Relaxed structures: GeHfO3

Superlattices of GeHfO3 and GeZrO3 were built with (11-20) interfaces. Each has n planes of Hf and then n of Zr, and n was varied. Indices refer to the conventional cell of the ordered crystal (R3m). Each stands free: its atoms and lattice relaxed, so the two kinds of layer share one in-plane lattice. The two pure crystals are given unstrained, in the same structure.

Ge2HfZrO6 (Pm), 1 + 1 superlattice, relaxed in PBEsol (VASP):
{"group": "Pm", "cell": {"a": 4.12, "b": 5.781, "c": 5.878, "beta": 91.32}, "sites": [["Ge", "1a", 0.3843, 0, 0.6109], ["Ge", "1b", 0.3908, 0.5, 0.1139], ["Hf", "1b", 0.9913, 0.5, 0.51], ["O", "1a", 0.5073, 0, 0.9397], ["O", "1b", 0.511, 0.5, 0.4431], ["O", "2c", 0.0574, 0.2265, 0.7146], ["O", "2c", 0.0596, 0.2759, 0.2178], ["Zr", "1a", 0.9868, 0, 0.012]]}

Ge2HfZrO6 (Pm), 1 + 1 superlattice, relaxed in r2SCAN (VASP):
{"group": "Pm", "cell": {"a": 4.135, "b": 5.797, "c": 5.9, "beta": 91.39}, "sites": [["Ge", "1a", 0.3814, 0, 0.6136], ["Ge", "1b", 0.3879, 0.5, 0.1171], ["Hf", "1b", 0.9906, 0.5, 0.5106], ["O", "1a", 0.5074, 0, 0.938], ["O", "1b", 0.5121, 0.5, 0.4418], ["O", "2c", 0.0588, 0.2263, 0.7131], ["O", "2c", 0.0613, 0.2766, 0.2172], ["Zr", "1a", 0.9859, 0, 0.0127]]}

Ge2HfZrO6 (Pc), 2 + 2 superlattice, relaxed in PBEsol (VASP):
{"group": "Pc", "cell": {"a": 4.119, "b": 11.564, "c": 5.875, "beta": 91.3}, "sites": [["Ge", "2a", 0.6093, 0.3766, 0.3864], ["Ge", "2a", 0.6153, 0.1267, 0.8891], ["Hf", "2a", 0.0093, 0.3759, 0.9904], ["O", "2a", 0.4895, 0.3765, 0.0562], ["O", "2a", 0.4923, 0.1265, 0.5609], ["O", "2a", 0.9402, 0.2641, 0.2818], ["O", "2a", 0.9411, 0.4885, 0.2818], ["O", "2a", 0.9419, 0.0133, 0.7859], ["O", "2a", 0.9428, 0.2393, 0.7859], ["Zr", "2a", 0.0127, 0.1259, 0.4872]]}

Ge2HfZrO6 (Pc), 2 + 2 superlattice, relaxed in r2SCAN (VASP):
{"group": "Pc", "cell": {"a": 4.134, "b": 11.596, "c": 5.899, "beta": 91.39}, "sites": [["Ge", "2a", 0.6121, 0.3765, 0.383], ["Ge", "2a", 0.6185, 0.1267, 0.8864], ["Hf", "2a", 0.0097, 0.3761, 0.9898], ["O", "2a", 0.4882, 0.3765, 0.0575], ["O", "2a", 0.4924, 0.1265, 0.5626], ["O", "2a", 0.9387, 0.2645, 0.2822], ["O", "2a", 0.9391, 0.4884, 0.2827], ["O", "2a", 0.941, 0.0137, 0.7873], ["O", "2a", 0.9411, 0.2394, 0.7874], ["Zr", "2a", 0.0137, 0.126, 0.4866]]}

GeZrO3 (R3m), relaxed in PBEsol (VASP):
{"group": "R3m", "cell": {"a": 5.811, "c": 7.274}, "sites": [["Ge", "3a", 0, 0, 0.3865], ["O", "9b", 0.1837, 0.3673, 0.8764], ["Zr", "3a", 0, 0, 0.9871]]}

GeZrO3 (R3m), relaxed in r2SCAN (VASP):
{"group": "R3m", "cell": {"a": 5.832, "c": 7.314}, "sites": [["Ge", "3a", 0, 0, 0.3835], ["O", "9b", 0.1841, 0.3681, 0.8776], ["Zr", "3a", 0, 0, 0.9864]]}
